Relaxed structures: Mg5Cd3S8

One point defect at a time was put into Mg5Cd3S8: Cd-on-Mg antisite (site 4 of 4); Mg-on-Cd antisite (site 2 of 2); Mg interstitial. The perfect cell has 32 atoms. Its lattice was held, and the atoms relaxed.

Mg5Cd3S8 (P-4), relaxed in HSE06 (VASP):
{"group": "P-4", "cell": {"a": 5.739, "c": 11.483}, "sites": [["Cd", "1c", 0.5, 0.5, 0], ["Cd", "2g", 0, 0.5, 0.7465], ["Mg", "1a", 0, 0, 0], ["Mg", "1b", 0, 0, 0.5], ["Mg", "1d", 0.5, 0.5, 0.5], ["Mg", "2g", 0, 0.5, 0.2528], ["S", "4h", 0.2351, 0.2502, 0.1266], ["S", "4h", 0.2423, 0.7415, 0.3801]]}

A neutral Cd-on-Mg antisite (site 4 of 4) in Mg5Cd3S8 (P-4), 32-atom cell, relaxed in HSE06 (VASP):
{"group": "I-4", "cell": {"a": 8.116, "c": 22.967}, "sites": [["Cd", "2c", 0, 0.5, 0.25], ["Cd", "4f", 0, 0.5, 0.0014], ["Cd", "8g", 0.2477, 0.7479, 0.8741], ["Mg", "2a", 0, 0, 0], ["Mg", "2b", 0, 0, 0.5], ["Mg", "2d", 0, 0.5, 0.75], ["Mg", "4e", 0, 0, 0.2496], ["Mg", "8g", 0.2481, 0.2511, 0.8743], ["S", "8g", 0.0072, 0.7587, 0.0636], ["S", "8g", 0.0078, 0.2426, 0.3125], ["S", "8g", 0.0082, 0.7558, 0.5622], ["S", "8g", 0.0082, 0.2507, 0.81]]}

A neutral Cd-on-Mg antisite (site 4 of 4) in Mg5Cd3S8 (P-4), 32-atom cell, relaxed in PBEsol (VASP):
{"group": "I-4", "cell": {"a": 8.075, "c": 22.889}, "sites": [["Cd", "2c", 0, 0.5, 0.25], ["Cd", "4f", 0, 0.5, 0.0012], ["Cd", "8g", 0.2478, 0.748, 0.8742], ["Mg", "2a", 0, 0, 0], ["Mg", "2b", 0, 0, 0.5], ["Mg", "2d", 0, 0.5, 0.75], ["Mg", "4e", 0, 0, 0.2495], ["Mg", "8g", 0.2485, 0.2505, 0.8745], ["S", "8g", 0.0055, 0.7573, 0.0634], ["S", "8g", 0.0064, 0.2436, 0.3125], ["S", "8g", 0.007, 0.7549, 0.5622], ["S", "8g", 0.0072, 0.2507, 0.8104]]}

A neutral Cd-on-Mg antisite (site 4 of 4) in Mg5Cd3S8 (P-4), 32-atom cell, relaxed in r2SCAN (VASP):
{"group": "I-4", "cell": {"a": 8.111, "c": 22.945}, "sites": [["Cd", "2c", 0, 0.5, 0.25], ["Cd", "4f", 0, 0.5, 0.0015], ["Cd", "8g", 0.2475, 0.7478, 0.8741], ["Mg", "2a", 0, 0, 0], ["Mg", "2b", 0, 0, 0.5], ["Mg", "2d", 0, 0.5, 0.75], ["Mg", "4e", 0, 0, 0.2495], ["Mg", "8g", 0.2483, 0.2508, 0.8743], ["S", "8g", 0.0073, 0.7589, 0.0636], ["S", "8g", 0.0079, 0.2423, 0.3125], ["S", "8g", 0.0086, 0.756, 0.5622], ["S", "8g", 0.0086, 0.2508, 0.8099]]}

A neutral Mg-on-Cd antisite (site 2 of 2) in Mg5Cd3S8 (P-4), 32-atom cell, relaxed in HSE06 (VASP):
32
Lattice="-5.7387 5.7387 0 -5.7387 -5.7387 0 5.7387 0 11.4835" pbc="T T T"
Mg -5.742 0.015 0.016
Cd -8.584 2.868 0.019
Cd -2.893 2.871 0.019
Mg -5.735 5.723 0.016
S -4.3 -1.348 1.454
S -1.438 1.348 1.454
S -7.13 1.39 1.508
S -4.348 4.349 1.508
Cd -5.739 -2.869 2.912
Mg -8.608 0 2.895
Mg -2.869 0 2.911
Mg -5.739 2.869 2.905
S -1.439 -1.436 4.307
S -4.3 1.436 4.307
S -4.253 -4.35 4.364
S -7.224 -1.389 4.364
Mg -2.851 -2.867 5.725
Mg -5.736 0.019 5.724
Mg -0.002 -0.019 5.724
Mg -2.888 2.867 5.725
S -1.384 -4.249 7.127
S -4.339 -1.474 7.095
S 1.384 -1.49 7.127
S -1.4 1.474 7.095
Mg 0 -2.869 8.609
Cd -2.869 0 8.574
Cd 2.869 0 8.573
Mg 0 2.869 8.553
S 1.341 1.44 10.023
S -1.341 4.299 10.023
S -1.361 -1.43 10.055
S -4.378 1.43 10.055

A neutral Mg-on-Cd antisite (site 2 of 2) in Mg5Cd3S8 (P-4), 32-atom cell, relaxed in PBEsol (VASP):
32
Lattice="-5.7102 5.7102 0 -5.7102 -5.7102 0 5.7102 0 11.4443" pbc="T T T"
Mg -5.715 0.009 0.012
Cd -8.542 2.854 0.017
Cd -2.878 2.856 0.017
Mg -5.705 5.701 0.012
S -4.279 -1.357 1.447
S -1.431 1.357 1.447
S -7.098 1.39 1.49
S -4.323 4.32 1.49
Cd -5.71 -2.855 2.898
Mg -8.565 0 2.875
Mg -2.855 0 2.898
Mg -5.71 2.855 2.889
S -4.238 -4.323 4.341
S -7.182 -1.388 4.341
S -1.43 -1.429 4.292
S -4.281 1.429 4.292
Mg -2.839 -2.851 5.709
Mg -5.707 0.015 5.708
Mg -0.003 -0.015 5.708
Mg -2.871 2.851 5.709
S -1.384 -4.236 7.11
S -4.313 -1.461 7.085
S 1.384 -1.474 7.11
S -1.397 1.461 7.085
Cd -2.855 0 8.549
Cd 2.855 0 8.547
Mg 0 2.855 8.536
Mg 0 -2.855 8.582
S -1.37 -1.425 10.019
S -4.341 1.425 10.019
S 1.349 1.429 9.993
S -1.349 4.282 9.993

A neutral Mg-on-Cd antisite (site 2 of 2) in Mg5Cd3S8 (P-4), 32-atom cell, relaxed in r2SCAN (VASP):
32
Lattice="-5.7354 5.7354 0 -5.7354 -5.7354 0 5.7354 0 11.4723" pbc="T T T"
Mg -5.74 0.015 0.016
Cd -8.58 2.866 0.019
Cd -2.891 2.869 0.019
Mg -5.73 5.72 0.016
S -4.298 -1.345 1.452
S -1.437 1.345 1.452
S -7.124 1.388 1.508
S -4.346 4.347 1.508
Cd -5.735 -2.868 2.909
Mg -8.603 0 2.891
Mg -2.868 0 2.91
Mg -5.735 2.868 2.902
S -1.438 -1.436 4.302
S -4.298 1.436 4.302
S -4.249 -4.349 4.361
S -7.222 -1.386 4.361
Mg -2.849 -2.864 5.72
Mg -5.733 0.019 5.719
Mg -0.003 -0.019 5.719
Mg -2.886 2.864 5.72
S -1.383 -4.246 7.119
S -4.338 -1.474 7.087
S 1.383 -1.49 7.119
S -1.398 1.474 7.087
Mg 0 2.868 8.543
Mg 0 -2.868 8.598
Cd -2.868 0 8.567
Cd 2.868 0 8.566
S -1.357 -1.43 10.045
S -4.378 1.43 10.045
S 1.336 1.439 10.014
S -1.336 4.296 10.014

A neutral Mg interstitial in Mg5Cd3S8 (P-4), 32-atom cell, relaxed in HSE06 (VASP):
33
Lattice="-5.7387 5.7387 0 -5.7387 -5.7387 0 5.7387 0 11.4835" pbc="T T T"
Mg -5.806 0.071 0.102
Cd -2.83 2.827 0.058
Mg -5.675 5.566 0.083
Cd -3.366 -2.653 0.172
S -7.411 1.495 1.384
S -1.39 1.247 1.455
S -4.24 4.322 1.538
S -4.65 -1.122 1.903
Cd -5.837 2.847 2.844
Mg -8.623 0.036 2.912
Mg -2.869 0.041 2.979
Cd -5.891 -2.954 3.057
S -4.194 1.562 4.328
S -4.286 -4.371 4.405
S -7.326 -1.365 4.424
S -1.502 -1.41 4.383
Mg -5.698 0.082 5.431
Mg -2.851 -2.925 5.708
Mg 0.014 -0.069 5.738
Mg -2.905 2.938 5.851
S -1.269 -4.248 7.039
S -4.398 -1.45 7.012
S -1.385 1.435 7.069
S 1.419 -1.398 7.18
Mg -6.003 -0.127 8.445
Mg 0.218 2.564 8.49
Mg 0.021 -2.766 8.59
Cd -2.759 -0.042 8.566
Cd 2.259 -0.981 9.592
S -4.571 1.185 9.853
S -0.935 4.03 9.99
S -1.367 -1.432 10.089
S 1.445 1.371 10.131

A neutral Mg interstitial in Mg5Cd3S8 (P-4), 32-atom cell, relaxed in PBEsol (VASP):
33
Lattice="-5.7102 5.7102 0 -5.7102 -5.7102 0 5.7102 0 11.4443" pbc="T T T"
Cd -8.501 -2.875 0.058
Mg -5.759 0.094 0.081
Mg -5.647 5.522 0.093
Cd -3.37 -2.662 0.185
S -1.371 1.261 1.443
S -7.376 1.499 1.361
S -4.21 4.279 1.541
S -4.631 -1.121 1.885
Cd -5.817 2.825 2.825
Mg -8.571 0.038 2.897
Cd -5.865 -2.935 3.046
Mg -2.848 0.05 2.954
S -4.171 1.573 4.295
S -4.275 -4.345 4.378
S -7.284 -1.363 4.409
S -1.492 -1.412 4.35
Mg -5.663 0.095 5.41
Mg -2.849 -2.904 5.687
Mg 0.008 -0.074 5.713
Mg -2.891 2.924 5.842
S -1.268 -4.214 7.014
S -4.392 -1.44 6.992
S -1.398 1.406 7.055
S 1.446 -1.348 7.17
Mg -6.023 -0.14 8.442
Cd -2.784 -0.055 8.54
Mg 0.23 2.524 8.457
Mg 0.026 -2.734 8.55
Cd 2.252 -0.999 9.582
S -4.555 1.19 9.836
S -1.361 -1.403 10.05
S -0.946 3.953 9.992
S 1.504 1.364 10.089

A neutral Mg interstitial in Mg5Cd3S8 (P-4), 32-atom cell, relaxed in r2SCAN (VASP):
33
Lattice="-5.7354 5.7354 0 -5.7354 -5.7354 0 5.7354 0 11.4723" pbc="T T T"
Mg -5.794 0.083 0.091
Cd -2.823 2.832 0.06
Mg -5.673 5.555 0.092
Cd -3.361 -2.665 0.159
S -7.405 1.491 1.374
S -1.389 1.241 1.453
S -4.232 4.32 1.545
S -4.641 -1.123 1.883
Cd -5.837 2.843 2.841
Mg -8.616 0.043 2.911
Cd -5.888 -2.946 3.046
Mg -2.87 0.039 2.974
S -4.192 1.558 4.324
S -4.281 -4.36 4.399
S -7.319 -1.358 4.418
S -1.506 -1.41 4.379
Mg -5.701 0.091 5.437
Mg -2.854 -2.917 5.713
Mg 0.012 -0.063 5.725
Mg -2.902 2.94 5.838
S -1.285 -4.25 7.048
S -4.404 -1.443 7.009
S -1.386 1.44 7.06
S 1.414 -1.396 7.16
Mg -6.012 -0.134 8.452
Mg 0.224 2.557 8.483
Mg 0.022 -2.763 8.581
Cd -2.76 -0.037 8.561
Cd 2.254 -1 9.58
S -4.576 1.183 9.855
S -0.929 4.007 9.997
S -1.36 -1.425 10.08
S 1.469 1.368 10.11
